Tetragonal Ca4AsTe2Cl from first principles

This crystal was derived from Ba4SbTe2Cl (I4/mmm) by replacing Ba by Ca, then replacing Sb by As.

Structure relaxed by r2SCAN in our DFT code. Also run on that structure: the hybrid HSE06 (VASP). Relaxed separately: PBEsol (our DFT code) and the machine-learned potential PET-OMAD-S.

Computing times, on virtual CPUs of a shared AMD EPYC server
Method | k-points | One run
r2SCAN (our DFT code) | 6×6×6 | 56 s on 1 CPU
PBEsol (our DFT code) | 6×6×6 | 32 s on 1 CPU
GLLB-SC (GPAW) | 6×6×6 | not given
HSE06 (VASP) | 3×3×3 | not given
r2SCAN50 (our DFT code) | 3×3×3 | 63 s on 2 CPUs
PET-OMAD-S | n/a | under 1 s on 1 CPU
One run is the wall time to compute the 8-atom cell from scratch, at fixed geometry with those k-points, plus any analysis of its bands, orbitals and charges, which differs between methods.

Spin-orbit coupling is left out of the properties listed below, though the crystal holds Te.

Property | r2SCAN | HSE06 | PBEsol | PET-OMAD-S
Band gap (eV) | 1.90 | 2.35 | 1.37 | n/a
Formation energy (eV/atom) | −1.904 | n/a | −1.653 | −1.652
Volume per atom (Å³) | 29.92 | n/a | 28.76 | 28.71
Mean static permittivity | 16.6 | n/a | 19.1 | n/a
Bulk modulus (GPa) | n/a | n/a | 38 | 37
Harmonic-mean electron mass (m_e) | n/a | n/a | 0.343 | n/a

In r2SCAN the gap is direct; the valence edge is mainly As p and Te p; the conduction edge is mainly Ca d. r2SCAN50 typically makes a semiconductor's gap 2.2 eV too wide. The hybrid r2SCAN50 in our DFT code disagrees on the band gap, giving 4.58 eV. AK13 in the program VASP disagrees on the harmonic-mean electron mass, giving 0.490 m_e.

At 0 K, r2SCAN finds no imaginary vibration at the zone centre, though PET-OMAD-S finds a vibration that is very soft or unstable.

The crystal is tetragonal (I4/mmm). Its primitive cell in fractional coordinates:
a, b, c = 7.718, 7.718, 7.718 Å; α, β, γ = 133.28°, 133.28°, 68.21°
Cl 0.5 0.5 0
As 0 0 0
Te 0.75 0.25 0.5
Te 0.25 0.75 0.5
Ca 0.5 0 0.5
Ca 0 0.5 0.5
Ca 0.2227 0.2227 0
Ca 0.7773 0.7773 0